Computed properties of HfPt2Se4Te2 (P-3m1)

HfPt2Se4Te2 was built from TiPt2Se4Te2 (P-3m1; itself made from PtSe2 by substitution) by replacing Ti by Hf.

The geometry is from r2SCAN+rVV10 (our DFT code, 500 eV cutoff) under symmetry constraints. Single-point runs followed with the hybrid HSE06 (our DFT code) and mTASK (VASP). Values from rVV10 (our DFT code) follow a separate relaxation.

Computing times, on virtual CPUs of a shared AMD EPYC server
Method | k-points | One run
r2SCAN+rVV10 (our DFT code) | 9×9×2 | 58 s on 1 CPU
r2SCAN+rVV10 (VASP) | 9×9×2 | not given
rVV10 (our DFT code) | 9×9×2 | 37 s on 1 CPU
r2SCAN+SOC (VASP) | 9×9×2 | not given
r2SCAN (VASP) | 9×9×2 | not given
mTASK (VASP) | 9×9×2 | not given
HISS (our DFT code) | 5×5×1 | 59 s on 2 CPUs
HSE06 (our DFT code) | 9×9×2 | 42 s on 8 CPUs
One run is the wall time to compute the 9-atom cell from scratch, at fixed geometry with those k-points, plus any analysis of its bands, orbitals and charges, which differs between methods.

HSE06 tends to make a metal's bands too wide and its moments too large, so a GGA is often nearer to measurement. mTASK is a more strongly nonlocal form of the meta-GGA TASK, made for the gaps of low-dimensional materials. The density of states is a broadened average over interpolated bands, and can be 20% or more from the value at the Fermi level itself.

The crystal is trigonal (P-3m1). Its primitive cell in fractional coordinates:
a, b, c = 3.827, 3.827, 17.186 Å; α, β, γ = 90°, 90°, 120°
Hf 0 0 0
Se 0.6667 0.3333 0.9106
Se 0.3333 0.6667 0.0894
Se 0.6667 0.3333 0.5702
Se 0.3333 0.6667 0.4298
Te 0.3333 0.6667 0.7286
Te 0.6667 0.3333 0.2714
Pt 0 0 0.6452
Pt 0 0 0.3548

At 0 K, r2SCAN+rVV10 finds no imaginary vibration at the zone centre.

Property | Method and value
Formation energy (eV/atom) | r2SCAN+rVV10 gives −0.780, rVV10 gives −0.634
Volume per atom (Å³) | r2SCAN+rVV10 gives 24.22, rVV10 gives 25.09
Bulk modulus (GPa) | rVV10 gives 44
Density of states at E_F (states/eV per atom) | r2SCAN+rVV10 gives 0.28, HSE06 gives 0.15, rVV10 gives 0.32, mTASK gives 0.17
Shear modulus (GPa) | rVV10 gives 25
Highest phonon at Γ (cm⁻¹) | r2SCAN+rVV10 gives 218, rVV10 gives 199

It has no band gap in r2SCAN+rVV10. It has none in HSE06 either. With 12×12×3 k-points in place of 9×9×2, r2SCAN+rVV10 gives a density of states at E_F of 0.25 states/eV per atom.